Relaxed structures from a DFT study of Hf on Ge's site in GeTe (R3m)

They can include metastable forms and reference structures, such as a clean host or a free molecule. Learned potentials proposed many of the starting structures, and made any amorphous part.

A periodic cell (Ge24HfTe25, charge +1, net moment 1 μB), relaxed in HSE06:
50
Lattice="0 0 -10.8076 10.4285 6.0209 -3.6025 0 -12.0418 -3.6025" pbc="T T T"
Ge 8.112 -4.688 -14.545
Te 8.372 -2.421 -13.052
Te 0.072 -9.476 -13.049
Te 2.15 -6.01 -12.999
Te 6.298 -6.011 -13.019
Te 4.222 -2.398 -12.967
Te 6.296 1.198 -12.997
Te 8.239 4.741 -13.007
Ge 0 -7.352 -11.019
Ge 4.249 0.031 -10.971
Ge 6.4 3.679 -11.022
Ge 4.204 -7.246 -10.881
Ge 2.062 -3.644 -10.937
Ge 6.322 -3.643 -10.859
Ge 8.36 -0.003 -10.861
Te 2.13 -8.413 -9.425
Te 0.05 -4.752 -9.356
Te 4.216 -4.832 -9.41
Te 8.362 -4.824 -9.365
Te 2.271 -1.244 -9.447
Te 6.315 -1.179 -9.398
Te 8.386 2.415 -9.413
Te 4.123 2.364 -9.324
Te 10.39 5.981 -9.052
Hf 0.057 0.02 -8.165
Ge 6.204 -6.004 -7.351
Ge 4.071 -2.368 -7.423
Ge 2.095 -6.045 -7.283
Ge 0.009 -2.693 -7.334
Ge 8.32 -2.439 -7.334
Ge 6.269 1.221 -7.276
Ge 2.397 1.368 -7.344
Ge 8.333 4.795 -7.276
Ge 0.007 -9.654 -7.245
Te 2.104 -3.603 -5.85
Te 0.049 -7.209 -5.764
Te 4.197 -7.213 -5.793
Te 6.354 -3.624 -5.752
Te 4.22 0.007 -5.823
Te 8.366 0.022 -5.808
Te 6.263 3.6 -5.704
Ge 2.165 -8.405 -3.764
Ge 8.345 2.33 -3.751
Ge 0.017 -4.769 -3.653
Ge 4.19 -4.827 -3.656
Ge 6.254 -1.208 -3.677
Ge 4.16 2.384 -3.682
Ge 2.086 -1.211 -3.643
Te 0.016 -2.412 -2.16
Te 2.104 1.198 -2.148

A periodic cell (Ge24HfTe25), relaxed in HSE06:
50
Lattice="0 0 -10.8076 10.4285 6.0209 -3.6025 0 -12.0418 -3.6025" pbc="T T T"
Ge 8.121 -4.686 -14.565
Te 0.101 -9.488 -13.05
Te 8.372 -2.423 -13.057
Te 2.154 -6.008 -13.001
Te 6.295 -6.022 -12.998
Te 4.226 -2.386 -12.973
Te 6.294 1.207 -12.994
Te 8.222 4.731 -12.98
Ge 0.008 -7.373 -11.04
Ge 4.245 0.056 -10.985
Ge 6.352 3.651 -10.981
Ge 4.227 -7.255 -10.901
Ge 2.077 -3.623 -10.935
Ge 6.328 -3.649 -10.866
Ge 8.367 0.003 -10.851
Te 2.13 -8.422 -9.435
Te 4.22 -4.839 -9.413
Te 8.354 -4.835 -9.371
Te 0.062 -4.74 -9.357
Te 2.275 -1.212 -9.447
Te 6.317 -1.175 -9.398
Te 8.375 2.418 -9.394
Te 4.099 2.352 -9.298
Te 10.342 5.955 -8.999
Hf 0.045 0.012 -8.111
Ge 6.223 -6.024 -7.356
Ge 0.015 -2.688 -7.357
Ge 4.06 -2.353 -7.441
Ge 2.106 -6.042 -7.297
Ge 8.344 -2.437 -7.333
Ge 6.274 1.244 -7.298
Ge 2.343 1.337 -7.326
Ge 8.322 4.789 -7.321
Ge 0.017 -9.672 -7.246
Te 2.102 -3.601 -5.854
Te 0.06 -7.211 -5.769
Te 4.204 -7.218 -5.79
Te 6.37 -3.619 -5.753
Te 4.213 0.011 -5.834
Te 8.363 0.028 -5.812
Te 6.242 3.588 -5.657
Ge 2.185 -8.419 -3.78
Ge 8.335 2.356 -3.755
Ge 0.018 -4.761 -3.661
Ge 6.262 -1.2 -3.694
Ge 4.198 2.407 -3.71
Ge 4.199 -4.823 -3.646
Ge 2.075 -1.194 -3.644
Te 0.003 -2.413 -2.167
Te 2.109 1.202 -2.13

A periodic cell (Ge24HfTe25, charge +2), relaxed in DD-RSH-CAM:
50
Lattice="0 0 -10.8076 10.4285 6.0209 -3.6025 0 -12.0418 -3.6025" pbc="T T T"
Ge 8.311 -4.857 -14.435
Ge 10.397 -1.178 -14.426
Te 0.046 -9.713 -13.084
Te 8.474 4.886 -13.016
Te 2.102 -6.047 -12.939
Te 6.262 -6.028 -12.92
Te 4.195 -2.409 -12.931
Te 8.358 -2.415 -12.914
Te 6.297 1.225 -12.949
Ge 6.103 -3.556 -10.95
Ge 10.409 -3.639 -10.874
Ge 4.181 0.007 -10.862
Ge 8.3 -0.021 -10.869
Ge 4.143 -7.249 -10.848
Ge 2.067 -3.628 -10.846
Ge 6.227 3.59 -10.843
Ge 10.38 3.599 -10.834
Te 2.035 -1.128 -9.488
Te 2.102 -8.439 -9.289
Te 0.024 -4.814 -9.319
Te 4.184 -4.796 -9.334
Te 8.362 -4.824 -9.286
Te 6.249 -1.186 -9.335
Te 4.196 2.422 -9.308
Te 8.343 2.414 -9.312
Ge 10.408 1.035 -7.347
Ge 8.328 4.808 -7.311
Ge 2.08 -6.021 -7.241
Ge 6.257 -6.023 -7.236
Ge 4.181 -2.457 -7.223
Ge 8.33 -2.429 -7.247
Ge 2.076 1.198 -7.215
Ge 6.227 1.187 -7.245
Te 0.014 -7.209 -5.731
Te 4.211 -7.208 -5.745
Te 2.089 -3.597 -5.711
Te 6.279 -3.597 -5.717
Te 0.005 -0.004 -5.692
Te 4.174 0.012 -5.692
Te 8.374 -0.011 -5.732
Te 6.267 3.617 -5.715
Hf 0.034 -12.015 -4.022
Ge 4.326 2.492 -3.797
Ge 2.098 -8.432 -3.659
Ge 4.131 -4.846 -3.666
Ge 2.059 -1.21 -3.671
Ge 6.253 -1.211 -3.639
Ge 8.34 2.4 -3.636
Te 0.006 -2.393 -2.081
Te 2.079 1.195 -2.13

A periodic cell (Ge24HfTe25, charge +1, net moment 1 μB), relaxed in DD-RSH-CAM:
50
Lattice="0 0 -10.8076 10.4285 6.0209 -3.6025 0 -12.0418 -3.6025" pbc="T T T"
Ge 10.426 -1.327 -14.629
Ge 8.112 -4.69 -14.547
Te 0.073 -9.479 -13.057
Te 2.15 -6.014 -12.988
Te 6.298 -6.015 -12.994
Te 4.226 -2.4 -12.951
Te 8.376 -2.419 -13.027
Te 6.299 1.202 -12.982
Te 8.244 4.744 -13.019
Ge 2.058 -3.643 -10.96
Ge 4.252 0.031 -10.999
Ge 6.396 3.677 -11.035
Ge 4.197 -7.25 -10.898
Ge 6.322 -3.644 -10.868
Ge 8.357 0.004 -10.873
Te 2.269 -1.241 -9.455
Te 2.126 -8.407 -9.398
Te 4.211 -4.83 -9.4
Te 6.31 -1.176 -9.386
Te 8.382 2.417 -9.389
Te 0.05 -4.764 -9.349
Te 8.362 -4.827 -9.348
Te 4.132 2.37 -9.32
Te 10.399 5.987 -9.032
Hf 0.055 0.018 -8.163
Ge 6.201 -6 -7.377
Ge 4.073 -2.372 -7.431
Ge 8.319 -2.443 -7.357
Ge 0.006 -9.648 -7.254
Ge 2.098 -6.039 -7.294
Ge 0.007 -2.692 -7.336
Ge 6.262 1.216 -7.293
Ge 2.395 1.367 -7.342
Ge 8.33 4.794 -7.289
Te 4.203 -7.211 -5.778
Te 2.108 -3.601 -5.825
Te 4.223 0 -5.796
Te 8.364 0.017 -5.798
Te 0.049 -7.205 -5.748
Te 6.344 -3.617 -5.745
Te 6.262 3.6 -5.693
Ge 2.167 -8.403 -3.792
Ge 8.346 2.326 -3.777
Ge 0.016 -4.768 -3.662
Ge 4.195 -4.833 -3.668
Ge 2.091 -1.216 -3.653
Ge 6.261 -1.209 -3.688
Ge 4.158 2.382 -3.696
Te 0.014 -2.411 -2.143
Te 2.103 1.197 -2.133

A periodic cell (Ge24HfTe25), relaxed in DD-RSH-CAM:
50
Lattice="0 0 -10.8076 10.4285 6.0209 -3.6025 0 -12.0418 -3.6025" pbc="T T T"
Ge 8.121 -4.686 -14.566
Te 0.101 -9.492 -13.059
Te 2.153 -6.013 -12.988
Te 6.297 -6.025 -12.975
Te 4.231 -2.389 -12.955
Te 8.376 -2.42 -13.029
Te 6.297 1.209 -12.98
Te 8.223 4.732 -12.992
Ge 0.004 -7.369 -11.046
Ge 2.072 -3.623 -10.958
Ge 4.247 0.054 -11.011
Ge 6.349 3.65 -10.999
Ge 4.221 -7.255 -10.919
Ge 6.329 -3.65 -10.876
Ge 8.364 0.009 -10.865
Te 2.272 -1.21 -9.456
Te 2.127 -8.415 -9.407
Te 4.214 -4.837 -9.402
Te 8.354 -4.837 -9.353
Te 6.312 -1.174 -9.386
Te 8.374 2.421 -9.371
Te 0.062 -4.754 -9.349
Te 4.105 2.355 -9.293
Te 10.359 5.965 -8.985
Hf 0.04 0.009 -8.114
Ge 6.217 -6.019 -7.383
Ge 0.016 -2.688 -7.359
Ge 4.061 -2.357 -7.448
Ge 8.342 -2.441 -7.356
Ge 0.017 -9.663 -7.255
Ge 2.111 -6.035 -7.309
Ge 6.27 1.239 -7.316
Ge 2.343 1.337 -7.323
Ge 8.318 4.786 -7.33
Te 0.061 -7.206 -5.751
Te 4.209 -7.217 -5.775
Te 2.106 -3.6 -5.826
Te 4.217 0.005 -5.806
Te 8.361 0.022 -5.8
Te 6.357 -3.613 -5.746
Te 6.245 3.59 -5.649
Ge 2.184 -8.416 -3.806
Ge 8.337 2.349 -3.782
Ge 0.017 -4.76 -3.671
Ge 4.204 -4.829 -3.66
Ge 2.083 -1.2 -3.654
Ge 6.27 -1.2 -3.706
Ge 4.194 2.404 -3.723
Te 0.001 -2.412 -2.149
Te 2.108 1.201 -2.114
